Relaxed structures from a DFT study of B on Ga's site in Ga2O3 (C2/m)

They can include metastable forms and reference structures, such as a clean host or a free molecule. Learned potentials proposed many of the starting structures, and made any amorphous part.

A periodic cell (BGa31O48, charge +1, net moment 1 μB), relaxed in HSE06:
80
Lattice="7.5168 1.5199 -5.6385 -6.1282 7.5993 -0.0024 4.7396 7.5993 5.6432" pbc="T T T"
O 3.452 6.098 -5.276
Ga 5.298 2.998 -4.606
Ga 5.349 6.043 -4.587
B 1.959 9.12 -4.528
O 7.403 2.731 -4.293
O 1.27 7.914 -4.297
Ga 8.255 4.395 -3.963
Ga 2.132 6.258 -3.971
O 4.944 1.529 -3.424
O 5.066 4.499 -3.441
O 5.001 7.564 -3.433
O 2.524 3.076 -2.216
O 2.526 6.127 -2.194
O 8.666 7.583 -2.195
O 2.555 9.129 -2.173
O 2.524 12.131 -2.185
Ga -0.714 9.121 -1.652
Ga 5.439 10.635 -1.66
Ga 5.446 4.544 -1.644
Ga -0.693 6.12 -1.632
Ga 5.438 7.583 -1.646
O 0.311 7.633 -1.366
O 6.413 9.11 -1.368
O 0.303 10.618 -1.368
O 6.417 12.154 -1.371
O 0.277 4.593 -1.35
O 6.418 6.067 -1.349
Ga 2.179 1.557 -1.074
Ga 2.196 4.581 -1.058
Ga 8.309 9.114 -1.052
Ga 8.326 6.083 -1.038
Ga 2.188 7.572 -0.95
Ga 2.189 10.685 -0.945
O 4.084 4.556 -0.367
O -2.07 6.125 -0.352
O 4.084 7.627 -0.364
O -2.082 9.07 -0.359
O 10.214 9.122 -0.357
O 4.094 10.634 -0.366
O 4.101 13.715 -0.34
O 2.04 3.007 0.351
O 2.038 6.069 0.378
O -4.328 7.589 0.448
O 8.155 7.611 0.374
O 2.037 9.13 0.394
O 8.159 10.657 0.361
O 2.051 12.18 0.393
Ga -2.209 10.623 1.041
Ga 3.908 15.257 1.037
Ga 3.933 6.068 1.065
Ga -2.207 7.574 1.081
Ga 3.946 9.146 1.059
Ga 3.969 12.222 1.071
O -0.255 4.438 1.374
O 5.839 6.089 1.383
O -0.283 7.548 1.369
O 5.85 9.168 1.38
O -0.295 10.622 1.356
O 5.878 12.298 1.368
Ga 6.804 10.726 1.649
Ga 0.678 5.999 1.671
Ga 6.81 7.629 1.677
Ga 0.676 9.087 1.674
Ga 0.678 12.152 1.671
O 3.581 4.542 2.202
O 3.598 7.608 2.194
O -2.538 9.094 2.2
O 3.629 10.692 2.198
O 3.675 13.764 2.211
O 1.15 9.109 3.442
O 1.162 12.145 3.442
O 1.105 15.201 3.471
Ga 4.042 7.603 3.963
Ga 4.044 10.667 3.982
Ga -2.095 12.146 3.975
O 5.01 9.135 4.265
O -1.116 13.668 4.263
Ga 0.809 10.624 4.605
Ga 0.793 13.652 4.587
O 2.719 10.612 5.298

A periodic cell (BGa31O48), relaxed in HSE06:
80
Lattice="7.5168 1.5199 -5.6385 -6.1282 7.5993 -0.0024 4.7396 7.5993 5.6432" pbc="T T T"
O 3.427 6.074 -5.263
Ga 5.286 2.993 -4.61
Ga 5.343 6.04 -4.607
O 7.314 2.733 -4.134
O 1.184 7.884 -4.139
Ga 8.242 4.381 -3.954
Ga 2.107 6.228 -3.97
B 1.662 9.108 -3.612
O 4.925 1.516 -3.428
O 5.026 4.5 -3.448
O 4.996 7.541 -3.432
O 2.33 9.108 -2.397
O 2.516 3.028 -2.197
O 2.526 6.091 -2.196
O 8.65 7.573 -2.214
O 2.536 12.126 -2.182
Ga 5.414 4.547 -1.655
Ga -0.698 6.071 -1.66
Ga 5.429 7.578 -1.66
Ga -0.727 9.118 -1.654
Ga 5.432 10.626 -1.666
O 0.288 4.549 -1.384
O 6.407 6.059 -1.356
O 0.27 7.601 -1.367
O 6.407 9.101 -1.368
O 0.276 10.634 -1.36
O 6.409 12.146 -1.365
Ga 8.309 9.108 -1.069
Ga 2.196 1.456 -1.003
Ga 2.186 4.534 -1.043
Ga 8.317 6.073 -1.038
Ga 2.163 7.576 -1.042
Ga 2.168 10.644 -1.028
O 4.069 4.562 -0.364
O -2 6.001 -0.358
O 4.052 7.626 -0.395
O 10.2 9.107 -0.357
O -2.02 9.153 -0.354
O 4.061 10.612 -0.393
O 4.104 13.706 -0.351
O -4.03 7.577 0.284
O 8.148 7.597 0.348
O 2.012 9.111 0.31
O 2.025 2.999 0.373
O 2.016 6.062 0.366
O 8.143 10.641 0.355
O 2.042 12.175 0.381
Ga 3.925 9.122 1.034
Ga -2.2 10.616 1.037
Ga 3.943 12.187 1.044
Ga 3.9 15.234 1.037
Ga 3.903 6.07 1.053
Ga -2.288 7.569 1.053
O -0.262 4.417 1.379
O 5.817 6.085 1.362
O -0.322 7.546 1.367
O 5.827 9.16 1.358
O -0.284 10.636 1.373
O 5.856 12.263 1.369
Ga 0.65 6 1.65
Ga 6.8 7.622 1.646
Ga 0.656 9.078 1.639
Ga 6.806 10.699 1.67
Ga 0.687 12.167 1.682
O 3.581 4.543 2.199
O 3.594 7.605 2.207
O -2.54 9.109 2.209
O 3.598 10.655 2.184
O 3.649 13.722 2.19
O 1.138 9.107 3.417
O 1.17 15.189 3.391
O 1.147 12.162 3.457
Ga 4.058 7.588 3.999
Ga 4.045 10.63 3.968
Ga -2.084 12.148 3.968
O 5.012 9.116 4.3
O -1.113 13.66 4.299
Ga 0.801 10.635 4.597
Ga 0.816 13.717 4.642
O 2.715 10.578 5.287

A periodic cell (BGa31O48, charge +1, net moment 1 μB), relaxed in HSE06:
80
Lattice="7.5168 1.5199 -5.6385 -6.1282 7.5993 -0.0024 4.7396 7.5993 5.6432" pbc="T T T"
O 3.441 6.089 -5.269
Ga 5.349 2.992 -4.615
Ga 5.34 6.045 -4.591
O 7.374 2.753 -4.265
O 1.24 7.88 -4.269
B 2.038 9.113 -4.167
Ga 8.228 4.409 -3.963
Ga 2.101 6.226 -3.98
O 5.058 4.498 -3.451
O 4.931 1.527 -3.429
O 4.991 7.559 -3.418
O 2.466 9.116 -2.628
O 2.533 3.057 -2.205
O 2.532 6.104 -2.202
O 8.674 7.585 -2.196
O 2.53 12.14 -2.184
Ga 5.438 4.543 -1.657
Ga -0.738 9.118 -1.658
Ga 5.46 10.633 -1.661
Ga -0.714 6.111 -1.636
Ga 5.461 7.581 -1.648
O 0.27 4.585 -1.37
O 0.31 7.629 -1.398
O 6.429 9.109 -1.371
O 0.309 10.61 -1.397
O 6.427 12.156 -1.378
O 6.422 6.058 -1.346
Ga 2.186 4.554 -1.051
Ga 8.329 9.121 -1.052
Ga 2.156 1.543 -1.029
Ga 8.329 6.099 -1.02
Ga 2.173 7.524 -0.982
Ga 2.174 10.725 -0.961
O 4.089 4.555 -0.368
O 4.064 7.634 -0.408
O 10.218 9.12 -0.371
O 4.071 10.611 -0.409
O -2.07 6.115 -0.341
O -2.082 9.079 -0.349
O 4.111 13.698 -0.34
O 2.026 9.119 0.254
O 8.174 10.651 0.345
O 2.031 3.015 0.362
O 2.037 6.055 0.378
O 8.169 7.604 0.383
O 2.051 12.188 0.398
O -4.281 7.586 0.558
Ga 3.965 9.134 1.02
Ga -2.202 10.624 1.044
Ga 3.955 15.256 1.04
Ga 3.935 6.067 1.06
Ga -2.253 7.577 1.084
Ga 3.962 12.212 1.069
O -0.279 10.627 1.345
O -0.266 4.451 1.379
O 5.841 6.1 1.39
O -0.291 7.553 1.358
O 5.863 9.157 1.376
O 5.871 12.258 1.37
Ga 0.687 9.085 1.628
Ga 0.674 6.009 1.675
Ga 6.837 7.627 1.699
Ga 6.839 10.704 1.653
Ga 0.681 12.163 1.686
O 3.586 4.543 2.199
O 3.591 7.619 2.176
O -2.547 9.107 2.214
O 3.603 10.663 2.167
O 3.662 13.752 2.208
O 1.168 9.111 3.403
O 1.171 12.157 3.451
O 1.103 15.199 3.507
Ga 4.048 7.604 3.961
Ga 4.036 10.661 3.953
Ga -2.091 12.145 3.971
O 5.005 9.137 4.265
O -1.121 13.669 4.269
Ga 0.822 10.622 4.59
Ga 0.77 13.658 4.635
O 2.725 10.613 5.284

A periodic cell (BGa31O48, charge +2), relaxed in DD-RSH-CAM:
80
Lattice="7.5168 1.5199 -5.6385 -6.1282 7.5993 -0.0024 4.7396 7.5993 5.6432" pbc="T T T"
O 3.483 6.087 -5.261
Ga 5.351 2.998 -4.632
Ga 5.381 6.045 -4.611
O 7.481 2.823 -4.343
B 2.22 9.315 -4.33
Ga 8.265 4.471 -3.954
O 1.562 7.96 -4.005
Ga 2.249 6.121 -3.913
O 5.107 4.494 -3.461
O 5.057 7.57 -3.465
O 5.043 1.52 -3.438
O 2.336 8.675 -2.991
O 2.506 3.04 -2.219
O 8.615 7.611 -2.173
O 2.478 12.146 -2.155
O 2.539 6.049 -2.137
Ga 5.429 4.547 -1.656
Ga 5.42 7.599 -1.673
Ga -0.665 9.113 -1.654
Ga 5.421 10.656 -1.671
Ga -0.685 6.102 -1.632
Ga 5.423 13.678 -1.621
O 0.274 4.574 -1.364
O 0.334 7.605 -1.362
O 6.382 9.129 -1.373
O 0.323 10.632 -1.38
O 6.382 6.078 -1.345
O 6.403 12.16 -1.339
Ga 2.182 1.534 -1.057
Ga 8.272 9.156 -1.063
Ga 2.19 4.506 -1.022
Ga 8.278 6.118 -1.042
Ga 2.16 7.464 -0.904
Ga 2.118 10.828 -0.811
O 4.089 4.548 -0.356
O -2.067 6.121 -0.376
O 4.029 7.667 -0.423
O -2.043 9.085 -0.385
O 4.031 10.649 -0.414
O 10.2 9.094 -0.34
O 4.063 13.732 -0.323
O 2.019 9.147 0.269
O 2.062 3.037 0.363
O 2.043 6.051 0.424
O 8.064 7.621 0.383
O -4.209 7.707 0.427
O 8.171 10.642 0.36
O 2.026 12.244 0.452
Ga 3.938 9.15 1.015
Ga -2.188 10.629 1.035
Ga 3.701 15.246 1.029
Ga 3.91 6.047 1.092
Ga -2.186 7.594 1.05
Ga 3.986 12.243 1.08
O -0.265 7.576 1.346
O 5.82 9.177 1.346
O -0.274 10.636 1.34
O -0.241 4.479 1.369
O 5.793 6.091 1.395
O 5.898 12.274 1.375
Ga 0.681 9.108 1.644
Ga 6.814 10.689 1.646
Ga 0.664 6.035 1.695
Ga 6.72 7.632 1.692
Ga 0.637 12.177 1.709
O 3.617 4.537 2.238
O 3.618 7.618 2.188
O -2.512 9.11 2.188
O 3.631 10.695 2.161
O 3.704 13.775 2.212
O 1.126 9.124 3.418
O 1.107 12.155 3.464
O 1.067 15.189 3.458
Ga 4.039 7.605 3.982
Ga 4.046 10.651 3.951
O 5.008 9.131 4.242
O -1.138 13.681 4.397
Ga 0.808 10.623 4.607
Ga 0.796 13.662 4.595
O 2.722 10.603 5.272

A periodic cell (BGa31O48, charge +1, net moment 1 μB), relaxed in DD-RSH-CAM:
80
Lattice="7.5168 1.5199 -5.6385 -6.1282 7.5993 -0.0024 4.7396 7.5993 5.6432" pbc="T T T"
O 3.46 6.101 -5.263
Ga 5.296 2.996 -4.617
Ga 5.357 6.037 -4.595
B 1.96 9.118 -4.557
O 7.42 2.723 -4.305
O 1.286 7.918 -4.307
Ga 8.253 4.391 -3.961
Ga 2.132 6.259 -3.969
O 4.98 1.529 -3.433
O 5.105 4.493 -3.449
O 5.039 7.562 -3.444
O 2.487 3.076 -2.213
O 2.495 6.13 -2.187
O 8.629 7.581 -2.191
O 2.489 12.127 -2.178
O 2.556 9.13 -2.098
Ga 5.436 7.58 -1.652
Ga -0.711 9.121 -1.656
Ga 5.435 10.632 -1.662
Ga 5.45 4.539 -1.648
Ga -0.688 6.125 -1.638
O 0.305 7.636 -1.358
O 6.4 9.107 -1.367
O 0.297 10.615 -1.357
O 6.403 12.153 -1.367
O 0.272 4.599 -1.346
O 6.409 6.064 -1.349
Ga 2.17 1.559 -1.067
Ga 2.193 4.579 -1.055
Ga 8.316 6.082 -1.035
Ga 8.294 9.109 -1.048
Ga 2.18 7.568 -0.931
Ga 2.18 10.689 -0.925
O 4.079 4.552 -0.383
O -2.073 6.135 -0.367
O 4.081 7.62 -0.373
O -2.087 9.068 -0.374
O 10.204 9.123 -0.368
O 4.088 10.638 -0.372
O 4.09 13.712 -0.354
O 2.046 3.002 0.365
O 2.047 6.065 0.389
O -4.333 7.586 0.433
O 8.157 7.614 0.385
O 2.046 9.13 0.429
O 8.161 10.66 0.372
O 2.056 12.183 0.406
Ga -2.204 10.619 1.032
Ga 3.905 15.26 1.025
Ga 3.943 6.07 1.058
Ga -2.18 7.573 1.069
Ga 3.95 9.149 1.055
Ga 3.979 12.226 1.065
O -0.247 4.436 1.368
O 5.846 6.088 1.377
O -0.268 7.546 1.367
O 5.853 9.17 1.374
O -0.291 10.623 1.356
O 5.887 12.3 1.365
Ga 6.799 10.726 1.649
Ga 0.68 5.996 1.673
Ga 6.801 7.63 1.675
Ga 0.672 9.09 1.682
Ga 0.674 12.153 1.673
O 3.617 4.542 2.194
O 3.633 7.609 2.189
O -2.502 9.089 2.192
O 3.667 10.699 2.197
O 3.712 13.77 2.202
O 1.122 12.147 3.447
O 1.108 9.109 3.455
O 1.069 15.205 3.471
Ga 4.041 7.604 3.961
Ga 4.05 10.673 3.982
Ga -2.094 12.147 3.972
O 4.999 9.136 4.269
O -1.128 13.67 4.268
Ga 0.796 10.627 4.613
Ga 0.784 13.655 4.592
O 2.711 10.616 5.283

A periodic cell (BGa31O48), relaxed in DD-RSH-CAM:
80
Lattice="7.5168 1.5199 -5.6385 -6.1282 7.5993 -0.0024 4.7396 7.5993 5.6432" pbc="T T T"
O 3.434 6.079 -5.255
Ga 5.278 2.992 -4.612
Ga 5.351 6.039 -4.616
O 7.314 2.731 -4.125
O 1.184 7.888 -4.13
Ga 8.24 4.381 -3.955
Ga 2.107 6.231 -3.967
B 1.637 9.109 -3.591
O 5.062 4.5 -3.452
O 4.953 1.518 -3.426
O 5.039 7.542 -3.44
O 2.292 9.109 -2.378
O 2.481 3.031 -2.197
O 2.489 6.096 -2.189
O 8.614 7.572 -2.209
O 2.498 12.123 -2.177
Ga 5.418 4.547 -1.654
Ga -0.684 6.07 -1.661
Ga 5.43 7.578 -1.662
Ga 5.433 10.624 -1.667
Ga -0.717 9.12 -1.649
O 0.287 4.547 -1.374
O 0.266 7.6 -1.355
O 6.399 9.1 -1.362
O 6.4 12.143 -1.354
O 6.4 6.059 -1.35
O 0.272 10.637 -1.348
Ga 8.299 9.108 -1.063
Ga 2.199 1.452 -1.006
Ga 2.184 4.532 -1.039
Ga 8.309 6.074 -1.034
Ga 2.154 7.573 -1.027
Ga 2.159 10.648 -1.015
O 4.062 4.561 -0.373
O -1.998 5.989 -0.377
O 4.045 7.625 -0.403
O 10.191 9.108 -0.359
O -2.02 9.164 -0.369
O 4.053 10.613 -0.402
O 4.094 13.707 -0.359
O -3.984 7.575 0.254
O 2.016 9.113 0.319
O 2.034 2.992 0.381
O 2.025 6.058 0.377
O 8.15 7.598 0.353
O 8.144 10.643 0.365
O 2.048 12.178 0.391
Ga -2.27 7.566 1.037
Ga 3.93 9.123 1.027
Ga -2.194 10.612 1.031
Ga 3.948 12.194 1.041
Ga 3.892 15.238 1.035
Ga 3.908 6.067 1.051
O 5.82 6.083 1.348
O 5.829 9.161 1.342
O -0.254 4.417 1.368
O -0.308 7.546 1.354
O -0.278 10.635 1.362
O 5.86 12.268 1.362
Ga 0.648 5.999 1.649
Ga 6.788 7.621 1.634
Ga 0.65 9.08 1.641
Ga 6.794 10.7 1.666
Ga 0.678 12.167 1.679
O 3.62 4.541 2.198
O 3.63 7.606 2.207
O -2.498 9.103 2.201
O 3.636 10.658 2.182
O 3.683 13.727 2.188
O 1.102 9.105 3.424
O 1.133 15.19 3.377
O 1.105 12.158 3.459
Ga 4.065 7.588 4.009
Ga 4.052 10.629 3.972
Ga -2.078 12.147 3.973
O 5.009 9.116 4.311
O -1.118 13.659 4.31
Ga 0.792 10.635 4.604
Ga 0.818 13.72 4.638
O 2.707 10.577 5.279

A periodic cell (BGa31O48, charge +1, net moment 1 μB), relaxed in DD-RSH-CAM:
80
Lattice="7.5168 1.5199 -5.6385 -6.1282 7.5993 -0.0024 4.7396 7.5993 5.6432" pbc="T T T"
O 3.447 6.094 -5.258
Ga 5.348 2.99 -4.62
Ga 5.346 6.042 -4.597
O 7.373 2.75 -4.288
O 1.238 7.882 -4.292
B 2.029 9.113 -4.196
Ga 8.222 4.398 -3.964
Ga 2.099 6.24 -3.975
O 5.096 4.496 -3.455
O 4.962 1.529 -3.432
O 5.042 7.558 -3.427
O 2.467 9.112 -2.643
O 2.492 3.058 -2.206
O 2.492 6.107 -2.189
O 8.629 7.585 -2.191
O 2.487 12.138 -2.177
Ga 5.448 4.539 -1.658
Ga -0.721 9.117 -1.66
Ga 5.456 10.632 -1.661
Ga -0.7 6.114 -1.636
Ga 5.457 7.578 -1.648
O 0.268 4.586 -1.359
O 0.316 7.63 -1.381
O 6.416 9.107 -1.36
O 0.314 10.61 -1.38
O 6.418 12.151 -1.364
O 6.415 6.057 -1.335
Ga 2.153 1.546 -1.028
Ga 2.187 4.55 -1.047
Ga 8.321 6.102 -1.016
Ga 8.314 9.122 -1.048
Ga 2.171 7.508 -0.948
Ga 2.171 10.74 -0.932
O 4.087 4.551 -0.378
O -2.073 6.117 -0.359
O 4.059 7.63 -0.407
O -2.081 9.08 -0.368
O 10.201 9.121 -0.379
O 4.065 10.612 -0.411
O 4.099 13.7 -0.35
O 2.03 9.121 0.269
O 2.037 3.009 0.369
O 2.045 6.05 0.392
O 8.172 7.606 0.39
O 8.175 10.654 0.354
O 2.058 12.189 0.412
O -4.28 7.583 0.558
Ga 3.972 9.136 1.017
Ga -2.199 10.618 1.036
Ga 3.953 15.262 1.034
Ga 3.944 6.061 1.063
Ga -2.247 7.573 1.072
Ga 3.974 12.225 1.07
O -0.283 7.552 1.343
O -0.273 10.629 1.333
O -0.257 4.447 1.366
O 5.848 6.098 1.381
O 5.867 9.159 1.366
O 5.88 12.268 1.363
Ga 0.676 9.086 1.631
Ga 6.828 10.708 1.648
Ga 0.664 6.006 1.674
Ga 6.828 7.627 1.694
Ga 0.673 12.163 1.686
O 3.628 4.538 2.197
O 3.631 7.618 2.177
O -2.496 9.102 2.203
O 3.645 10.671 2.166
O 3.701 13.759 2.206
O 1.122 9.111 3.409
O 1.124 12.154 3.456
O 1.061 15.2 3.504
Ga 4.054 7.605 3.972
Ga 4.041 10.662 3.96
Ga -2.087 12.141 3.977
O 5.002 9.14 4.269
O -1.127 13.666 4.271
Ga 0.812 10.621 4.6
Ga 0.766 13.658 4.637
O 2.712 10.616 5.272
